Cubic Pr4FeHg from first principles

The starting structure is that of Tb4RhCd (F-43m), with Tb replaced by Pr, Rh replaced by Fe, and Cd replaced by Hg.

VASP relaxed the atoms and the lattice in PBE, with PBE PAW potentials (Fe_pv, Pr_3, Hg), a 520 eV cutoff, Gaussian smearing of 0.1 eV and 3×3×3 k-points along the computed cell's own vectors. The spins are collinear and spin–orbit coupling is left out, so no moment has an orbital part. An atom's moment is the part within a sphere round it, so the atoms' moments needn't add up to the cell's. In a test, such moments on V to Ni lay typically 0.2 to 0.4 μB from measured ordered moments. In a test, a search of spin orders like the one below ended with antiparallel spins for three in four known antiferromagnets, and with parallel ones for seven in eight ferromagnets.

Computing times, on virtual CPUs of a shared server
Method | k-points | Work | Runs | Total CPU time
PBE (VASP) | 3×3×3 | 1 cell of 24 atoms, relaxed | 4 | 4 h
A total includes any relaxation, mostly from another method's geometry, and further runs for band edges, spin states, other properties or references, whose cells and meshes can differ.

The 4f electrons of Pr are frozen in the core, as in Pr³⁺, so no computed moment includes theirs. By Hund's rules the free ion has 3.2 μB, from spin and orbit together, and a crystal's field can lower that. The PBE formation energy is against the pure elements, each relaxed by the same method, and has no fitted corrections. In a test on known compounds, such values lay typically 0.05 eV per atom from measured enthalpies, and over 0.18 in one case of ten. It doesn't show whether the crystal is stable against other compounds.

Net spin moment of the 24-atom cell, without the 4f electrons of Pr: PBE gives 1.08 μB
Formation energy: PBE gives −0.109 eV/atom
Volume: PBE gives 28.20 Å³ per atom

In PBE the state given has parallel spins, and no gap or one of under 0.1 eV. Its spins started with sizes of 3 μB on Fe. The crystal was first relaxed from a start with parallel spins, and two other patterns of signs were then tried at that geometry. The first state is the one given. The nearest other had antiparallel spins that don't cancel, with a net moment of 0.69 μB for this cell, and lay 2 meV per atom of Fe above it. So small a difference leaves the true order open. The relaxation kept the symmetry of the atoms and their starting spins. Any distortions of under 0.02 Å were then averaged out.

The crystal is cubic (F-43m). Its 24-atom cell in JSON:
{"lattice_angstrom": [[0.0, 6.9689, 6.9689], [6.9689, 0.0, 6.9689], [6.9689, 6.9689, 0.0]], "species": ["Fe", "Fe", "Fe", "Fe", "Pr", "Pr", "Pr", "Pr", "Pr", "Pr", "Pr", "Pr", "Pr", "Pr", "Pr", "Pr", "Pr", "Pr", "Pr", "Pr", "Hg", "Hg", "Hg", "Hg"], "fractional": [[0.1367, 0.1367, 0.59], [0.1367, 0.1367, 0.1367], [0.1367, 0.59, 0.1367], [0.59, 0.1367, 0.1367], [0.9604, 0.3465, 0.3465], [0.5592, 0.9408, 0.5592], [0.9408, 0.5592, 0.9408], [0.1903, 0.1903, 0.8097], [0.5592, 0.5592, 0.9408], [0.8097, 0.1903, 0.8097], [0.8097, 0.8097, 0.1903], [0.3465, 0.9604, 0.3465], [0.1903, 0.8097, 0.1903], [0.3465, 0.3465, 0.3465], [0.9408, 0.9408, 0.5592], [0.3465, 0.3465, 0.9604], [0.8097, 0.1903, 0.1903], [0.9408, 0.5592, 0.5592], [0.5592, 0.9408, 0.9408], [0.1903, 0.8097, 0.8097], [0.2536, 0.5821, 0.5821], [0.5821, 0.5821, 0.5821], [0.5821, 0.5821, 0.2536], [0.5821, 0.2536, 0.5821]]}

Spin moments in μB, without the 4f electrons of Pr, in the same order of atoms:
PBE: 0.73 0.73 0.73 0.73 −0.10 −0.03 −0.03 −0.06 −0.03 −0.06 −0.06 −0.10 −0.06 −0.10 −0.03 −0.10 −0.06 −0.03 −0.03 −0.06 0.00 0.00 0.00 0.00